Hf2TaNbGe2 (P-4m2)

This crystal was derived from Sc2TaNbGe2 (P-4m2) by replacing Sc by Hf.

We optimised the atoms and lattice with plane-wave r2SCAN in our DFT code, keeping the symmetry. For comparison we relaxed it with the hybrid HSE06 (our DFT code).

Computing times, on virtual CPUs of a shared AMD EPYC server
Method | k-points | One run
r2SCAN (our DFT code) | 9×9×5 | 57 s on 1 CPU
MS1 (VASP) | 9×9×5 | not given
revTPSS (VASP) | 9×9×5 | not given
HSE06 (our DFT code) | 7×7×4 | 44 s on 4 CPUs
HISS+SOC (our DFT code) | 7×7×4 | 2.8 min on 12 CPUs
PBEsol+DMFT (w2dynamics) | 10×10×6 | not given
One run is the wall time to compute the 6-atom cell from scratch, at fixed geometry with those k-points, plus any analysis of its bands, orbitals and charges, which differs between methods. DMFT's k-points and times are for primitive cells, which can have fewer atoms, and one run covers its bands and all the iterations of its loop.

The plasma energy is the unscreened one, from the bands' slopes on the Fermi surface, which was sampled on a fine grid of its own, and not on the k-mesh. It is not the plasmon's energy, which is shifted by transitions between bands. Among metals that have been measured, Drude fits to optical data mostly come within 10% of such values for simple and noble metals. They are up to about 40% lower for transition metals and their compounds, and lower still for strongly correlated ones. The mean over directions is a root mean square, and can be far from the value in any one direction: here the values in the basal plane and along c differ by a factor of up to 1.6. Spin-orbit coupling can matter with Hf and Ta: in tests on metals with 5d elements, it lowered the plasma energy by 5% typically and 17% at most. The resistivity is only the part that phonons cause in a perfect, ordered crystal, by the Boltzmann equation with harmonic phonons and no thermal expansion. In tests, half of 74 compounds measured 1.1 to 2 times r2SCAN's value, or 1.2 to 2.1 times PBEsol's, in part from their defects. A quarter measured more, carbides often several times as much, and a few about a third less than was computed. Spin-orbit coupling is left out, and can matter with Hf or Ta: in tests with Ta, W, Re, Ir and Pt, leaving it out put the resistivity 4 to 36% low. The mean over directions is the inverse of the mean conductivity, and is near a polycrystal's value. HSE06 tends to make a metal's bands too wide and its moments too large, so a GGA is often nearer to measurement.

The crystal is tetragonal (P-4m2). Its primitive cell in POSCAR format:
Hf2TaNbGe2
1.0
3.8265 0 0
0 3.8265 0
0 0 7.4713
Hf Ge Nb Ta
2 2 1 1
Direct
0 0.5 0.3634
0.5 0 0.6366
0 0.5 0.7349
0.5 0 0.2651
0.5 0.5 0
0 0 0

Property | r2SCAN | HSE06
Formation energy (eV/atom) | −0.649 | −0.699
Volume per atom (Å³) | 18.23 | 18.22
Resistivity from phonons at 300 K (mean over directions), in μΩ cm | 17.1 | n/a
Drude plasma energy (mean over directions), in eV | 4.12 | n/a

It has no band gap in r2SCAN, and the states at the Fermi level are mainly Hf d and Nb d. It has none in HSE06 or HISS+SOC either. Dynamical mean-field theory (PBEsol+DMFT in w2dynamics; U = 3 eV and J = 0.48 eV on Nb d) describes the paramagnet at 600 K. Such results depend on U and J. The paramagnet is a Fermi liquid. It has a mass enhancement of 1.0 and no large unscreened d moment.

At 0 K, r2SCAN finds no imaginary vibration in a supercell of 108 atoms, though the machine-learned potential PET-MAD-S 1.6 finds it unstable against strain.